Crystal record: Ba2Pd4PGe3 (P4mm)

Ba2Pd4PGe3 was derived from Ba2Pd4PAs3 (P4mm; itself made from BaPd2As2 by substitution) by replacing As by Ge.

Structure relaxed by PBE in the program VASP. Relaxed separately: the machine-learned potential PET-OMat-S.

Computing times, on virtual CPUs of a shared server
Method | k-points | One run
PBE (VASP) | 7×7×3 | 2.1 min on 2 CPUs
PET-OMat-S | n/a | under 1 s on 1 CPU
One run is the wall time to compute the 10-atom cell from scratch, at fixed geometry with those k-points, plus any analysis of its bands, orbitals and charges, which differs between methods.

The density of states is a broadened average over interpolated bands, and can be 20% or more from the value at the Fermi level itself. The formation energy's elemental references include orthorhombic P. A review of the runs doubts the density of states, as the k-mesh, or the interpolation on it, may be too coarse.

The crystal is tetragonal (P4mm). Its primitive cell in fractional coordinates:
a, b, c = 4.476, 4.476, 10.645 Å; α, β, γ = 90°, 90°, 90°
P 0.5 0.5 0.8762
Ge 0.5 0.5 0.3722
Ge 0.5 0.5 0.1198
Ge 0.5 0.5 0.6309
Pd 0.5 0 0.2459
Pd 0 0.5 0.2459
Pd 0.5 0 0.757
Pd 0 0.5 0.757
Ba 0 0 0.9948
Ba 0 0 0.5003

At 0 K, PET-OMat-S finds a vibration that is very soft or unstable.

Property | Method and value
Formation energy (eV/atom) | PBE gives −0.642, PET-OMat-S gives −0.656
Volume per atom (Å³) | PBE gives 21.32, PET-OMat-S gives 21.18
Bulk modulus (GPa) | PET-OMat-S gives 70
Density of states at E_F (states/eV per atom) | PBE gives 0.49

It has no band gap in PBE.